Relaxed structures: NbMo2CN2

In NbMo2CN2, one C atom in 4 was replaced by B, O or P. All runs used one cell of 24 atoms, in which the atoms and the lattice relaxed.

B substituting for C in NbMo2CN2 (P-6m2), 1 in 4, relaxed in PBEsol (VASP):
{"group": "P-6m2", "cell": {"a": 5.802, "c": 8.46}, "sites": [["B", "1b", 0, 0, 0.5], ["C", "3k", 0.0012, 0.5006, 0.5], ["Mo", "2i", "2/3", "1/3", 0.3353], ["Mo", "6n", 0.1683, 0.3365, 0.3341], ["N", "2g", 0, 0, 0.1709], ["N", "6n", 0.5007, 0.0014, 0.1698], ["Nb", "1e", "2/3", "1/3", 0], ["Nb", "3j", 0.1664, 0.3329, 0]]}

O substituting for C in NbMo2CN2 (P-6m2), 1 in 4, relaxed in PBEsol (VASP):
{"group": "P-6m2", "cell": {"a": 5.785, "c": 8.49}, "sites": [["C", "3k", 0.5009, 0.0018, 0.5], ["Mo", "2i", "2/3", "1/3", 0.3357], ["Mo", "6n", 0.1702, 0.3405, 0.334], ["N", "2g", 0, 0, 0.1737], ["N", "6n", 0.0028, 0.5014, 0.1693], ["Nb", "1e", "2/3", "1/3", 0], ["Nb", "3j", 0.1668, 0.3337, 0], ["O", "1b", 0, 0, 0.5]]}

P substituting for C in NbMo2CN2 (P-6m2), 1 in 4, relaxed in PBEsol (VASP):
{"group": "P-6m2", "cell": {"a": 5.854, "c": 8.55}, "sites": [["C", "3k", 0.0021, 0.5011, 0.5], ["Mo", "2i", "2/3", "1/3", 0.3346], ["Mo", "6n", 0.1747, 0.3493, 0.3289], ["N", "2g", 0, 0, 0.1666], ["N", "6n", 0.5014, 0.0028, 0.1671], ["Nb", "1e", "2/3", "1/3", 0], ["Nb", "3j", 0.1656, 0.3313, 0], ["P", "1b", 0, 0, 0.5]]}
